Crystal record: Ru2Ir2CuAl3 (I-4m2)

The starting structure is that of RuAl (Pm-3m), with 1/4 of the Al replaced by Cu and 1/2 of the Ru replaced by Ir in one ordered arrangement.

PBEsol: plane-wave DFT (VASP), gave the structure
PET-MAD-S 1.6: machine-learned potential, relaxed for itself

Computing times, on virtual CPUs of a shared server
Method | k-points | One run
PBEsol (VASP) | 10×10×10 | 2 min on 2 CPUs
TPSS (VASP) | 10×10×10 | 2.9 min on 8 CPUs
PET-MAD-S 1.6 | n/a | under 1 s on 1 CPU
One run is the wall time to compute the 8-atom cell from scratch, at fixed geometry with those k-points, plus any analysis of its bands, orbitals and charges, which differs between methods.

The density of states is a broadened average over interpolated bands, and can be 20% or more from the value at the Fermi level itself.

The crystal is tetragonal (I-4m2). Its primitive cell in fractional coordinates:
a, b, c = 4.198, 4.198, 6.646 Å; α, β, γ = 108.41°, 71.59°, 90°
Al 0.5 0.5 0
Al 0.2489 0.7511 0.5022
Al 0.7511 0.2489 0.4978
Cu 0 0 0
Ru 0.376 0.124 0.248
Ru 0.124 0.376 0.752
Ir 0.875 0.625 0.2501
Ir 0.625 0.875 0.7499

Method | Formation energy (eV/atom) | Bulk modulus (GPa) | Density of states within 0.4 eV of E_F (states/eV per atom)
PBEsol | −0.531 | n/a | 0.73
PET-MAD-S 1.6 | −0.599 | 216 | n/a

At 0 K, PET-MAD-S 1.6 finds no imaginary vibration in a supercell of 64 atoms.